Relaxed structures: NbCrPt6

One point defect at a time was put into NbCrPt6: Nb vacancy; O interstitial; H interstitial. The perfect cell has 32 atoms. Its lattice was held, and the atoms relaxed.

NbCrPt6 (P4/mmm), spin-polarized, relaxed in r2SCAN:
{"group": "P4/mmm", "cell": {"a": 3.945, "c": 7.871}, "sites": [["Cr", "1b", 0, 0, 0.5], ["Nb", "1a", 0, 0, 0], ["Pt", "1c", 0.5, 0.5, 0], ["Pt", "1d", 0.5, 0.5, 0.5], ["Pt", "4i", 0, 0.5, 0.2467]]}

A neutral Nb vacancy in NbCrPt6 (P4/mmm), 32-atom cell, spin-polarized, relaxed in r2SCAN:
{"group": "I4/mmm", "cell": {"a": 7.89, "c": 15.741}, "sites": [["Cr", "4d", 0, 0.5, 0.25], ["Cr", "4e", 0, 0, 0.2483], ["Nb", "2b", 0, 0, 0.5], ["Nb", "4c", 0, 0.5, 0], ["Pt", "8f", 0.25, 0.25, 0.25], ["Pt", "8h", 0.2484, 0.2484, 0], ["Pt", "16n", 0, 0.2492, 0.1235], ["Pt", "16n", 0, 0.2503, 0.3763]]}

A neutral Nb vacancy in NbCrPt6 (P4/mmm), 32-atom cell, spin-polarized, relaxed in PBEsol:
{"group": "I4/mmm", "cell": {"a": 7.837, "c": 15.624}, "sites": [["Cr", "4d", 0, 0.5, 0.25], ["Cr", "4e", 0, 0, 0.2478], ["Nb", "2b", 0, 0, 0.5], ["Nb", "4c", 0, 0.5, 0], ["Pt", "8f", 0.25, 0.25, 0.25], ["Pt", "8h", 0.2487, 0.2487, 0], ["Pt", "16n", 0, 0.25, 0.1249], ["Pt", "16n", 0, 0.2502, 0.3751]]}

A neutral O interstitial in NbCrPt6 (P4/mmm), 32-atom cell, spin-polarized, relaxed in r2SCAN:
33
Lattice="0 7.8904 0 -7.8904 0 0 3.9452 3.9452 7.8707" pbc="T T T"
Nb -3.936 0.037 0.036
Pt -5.889 2.002 0.039
Pt -1.954 1.984 0.024
Nb -7.854 3.954 0.036
Pt -5.906 5.937 0.024
Nb -3.934 3.957 0.051
Nb -7.735 0.156 0.199
Pt -2.107 5.783 0.155
Pt -3.902 2.008 1.985
Pt 0.049 2.044 2.006
Pt -1.945 3.94 2.041
Pt -5.882 3.988 1.985
Pt -3.95 5.946 2.041
Pt 0.008 5.933 1.959
Pt -5.846 7.94 2.006
Pt -1.958 7.898 1.959
Pt -1.848 1.977 3.931
Cr -0.013 4.021 3.945
Pt -5.913 6.042 3.931
Cr -3.869 7.877 3.945
Pt -5.87 2.021 3.968
Cr -3.916 3.974 3.982
Pt -1.947 5.944 3.973
Cr 0.042 7.932 3.954
Pt 1.766 4.107 5.724
Pt -3.783 9.657 5.724
Pt -1.947 3.962 5.953
Pt -3.928 5.943 5.953
Pt -0.002 6.017 5.971
Pt -1.873 7.889 5.971
Pt 2.02 7.921 5.976
Pt 0.03 9.91 5.976
O 3.053 10.943 6.896

A neutral O interstitial in NbCrPt6 (P4/mmm), 32-atom cell, spin-polarized, relaxed in PBEsol:
33
Lattice="0 7.8365 0 -7.8365 0 0 3.9183 3.9183 7.8118" pbc="T T T"
Nb -3.904 0.035 0.032
Pt -5.842 1.994 0.038
Pt -1.94 1.972 0.022
Nb -7.802 3.932 0.032
Pt -5.865 5.896 0.022
Nb -3.908 3.929 0.052
Nb -7.679 0.158 0.195
Pt -2.088 5.748 0.16
Pt -3.875 1.991 1.989
Pt 0.049 2.033 2
Pt -1.936 3.913 2.035
Pt -5.845 3.962 1.989
Pt -3.923 5.901 2.035
Pt 0.009 5.891 1.962
Pt -1.946 7.846 1.962
Pt -5.804 7.885 2
Pt -5.839 1.998 3.937
Pt -1.834 1.965 3.904
Cr -0.014 3.991 3.921
Pt -1.932 5.905 3.941
Pt -5.871 6.002 3.904
Cr -3.845 7.823 3.921
Cr 0.04 7.877 3.926
Cr -3.894 3.943 3.953
Pt 1.766 4.075 5.668
Pt -3.761 9.602 5.668
Pt -1.934 3.936 5.89
Pt -3.901 5.903 5.89
Pt -0.001 5.971 5.911
Pt -1.865 7.836 5.911
Pt 2.004 7.869 5.92
Pt 0.033 9.841 5.92
O 3.026 10.863 6.842

A neutral H interstitial in NbCrPt6 (P4/mmm), 32-atom cell, spin-polarized, relaxed in r2SCAN:
{"group": "Immm", "cell": {"a": 7.89, "b": 7.89, "c": 15.741}, "sites": [["Cr", "4g", 0, 0.2607, 0], ["Cr", "4h", 0, 0.2489, 0.5], ["H", "2a", 0, 0, 0], ["Nb", "8l", 0, 0.2504, 0.2504], ["Pt", "4e", 0.2493, 0.5, 0.5], ["Pt", "4f", 0.2487, 0, 0.5], ["Pt", "4i", 0, 0, 0.128], ["Pt", "4i", 0, 0, 0.3731], ["Pt", "4j", 0, 0.5, 0.1278], ["Pt", "4j", 0, 0.5, 0.374], ["Pt", "8m", 0.2498, 0.5, 0.2504], ["Pt", "16o", 0.2494, 0.2493, 0.3729]]}

A neutral H interstitial in NbCrPt6 (P4/mmm), 32-atom cell, spin-polarized, relaxed in PBEsol:
{"group": "Immm", "cell": {"a": 7.837, "b": 7.837, "c": 15.624}, "sites": [["Cr", "4g", 0, 0.2598, 0], ["Cr", "4h", 0, 0.2489, 0.5], ["H", "2a", 0, 0, 0], ["Nb", "8l", 0, 0.2504, 0.2504], ["Pt", "4e", 0.2481, 0.5, 0.5], ["Pt", "4f", 0.2491, 0, 0.5], ["Pt", "4i", 0, 0, 0.1274], ["Pt", "4i", 0, 0, 0.3741], ["Pt", "4j", 0, 0.5, 0.1266], ["Pt", "4j", 0, 0.5, 0.3747], ["Pt", "8m", 0.2497, 0.5, 0.2503], ["Pt", "16o", 0.2494, 0.2493, 0.3739]]}
